Relaxed structures: CuO

The crystal structure of CuO at 1 GPa was changed from P63/mmc to P4/nmm, Cmcm or zinc blende. The composition was held, and the atoms and the lattice relaxed at 1 GPa within each structure's symmetry.

CuO (P63/mmc), at 1 GPa, relaxed in LDA (VASP):
{"group": "P6_3/mmc", "cell": {"a": 3.142, "c": 16.107}, "sites": [["Cu", "2d", "1/3", "2/3", 0.75], ["Cu", "4f", "1/3", "2/3", 0.0936], ["O", "2c", "1/3", "2/3", 0.25], ["O", "4e", 0, 0, 0.0888]]}

CuO (P63/mmc), at 1 GPa, relaxed in PBE (SIESTA):
{"group": "P6_3/mmc", "cell": {"a": 3.247, "c": 16.44}, "sites": [["Cu", "2d", "1/3", "2/3", 0.75], ["Cu", "4f", "1/3", "2/3", 0.0961], ["O", "2c", "1/3", "2/3", 0.25], ["O", "4e", 0, 0, 0.0896]]}

CuO (Cmcm), at 1 GPa, relaxed in LDA (VASP):
{"group": "Cmcm", "cell": {"a": 2.778, "b": 6.125, "c": 14.131}, "sites": [["Cu", "4c", 0, 0.283, 0.25], ["Cu", "8f", 0, 0.4387, 0.5857], ["O", "4c", 0, 0.4189, 0.75], ["O", "8f", 0, 0.1415, 0.5865]]}

CuO (Cmcm), at 1 GPa, relaxed in PBE (SIESTA):
{"group": "Cmcm", "cell": {"a": 2.899, "b": 6.251, "c": 14.788}, "sites": [["Cu", "4c", 0, 0.2966, 0.25], ["Cu", "8f", 0, 0.4242, 0.5861], ["O", "4c", 0, 0.4026, 0.75], ["O", "8f", 0, 0.1251, 0.5858]]}

CuO (F-43m), at 1 GPa, relaxed in LDA (VASP):
{"group": "F-43m", "cell": {"a": 4.394}, "sites": [["Cu", "4a", 0, 0, 0], ["O", "4d", 0.25, 0.25, 0.75]]}

CuO (F-43m), at 1 GPa, relaxed in PBE (SIESTA):
{"group": "F-43m", "cell": {"a": 4.531}, "sites": [["Cu", "4a", 0, 0, 0], ["O", "4d", 0.25, 0.25, 0.75]]}
